Relaxed structures: Pt4SiGe

One point defect at a time was put into Pt4SiGe: Ge vacancy; Pt-on-Si antisite. The perfect cell has 24 atoms. Its lattice was held, and the atoms relaxed.

A neutral Ge vacancy in Pt4SiGe (Cmmm), 24-atom cell, relaxed in PBE:
{"group": "Fmmm", "cell": {"a": 11.277, "b": 11.313, "c": 12.371}, "sites": [["Ge", "4b", 0, 0, 0.5], ["Ge", "8d", 0.25, 0, 0.25], ["Pt", "32p", 0.1217, 0.1241, 0.1197], ["Pt", "32p", 0.1252, 0.1286, 0.3743], ["Si", "8c", 0, 0.25, 0.25], ["Si", "8e", 0.25, 0.25, 0]]}

A neutral Pt-on-Si antisite in Pt4SiGe (Cmmm), 24-atom cell, relaxed in PBE:
{"group": "Fmm2", "cell": {"a": 11.277, "b": 12.371, "c": 11.313}, "sites": [["Ge", "8c", 0, 0.2376, 0.7623], ["Ge", "8d", 0.2345, 0, 0.2413], ["Pt", "4a", 0, 0, 0.0298], ["Pt", "16e", 0.1229, 0.1254, 0.3797], ["Pt", "16e", 0.1254, 0.1178, 0.6245], ["Pt", "16e", 0.1279, 0.1518, 0.1282], ["Pt", "16e", 0.1305, 0.1202, 0.8803], ["Si", "4a", 0, 0, 0.4998], ["Si", "8b", 0.25, 0.25, 0.492]]}
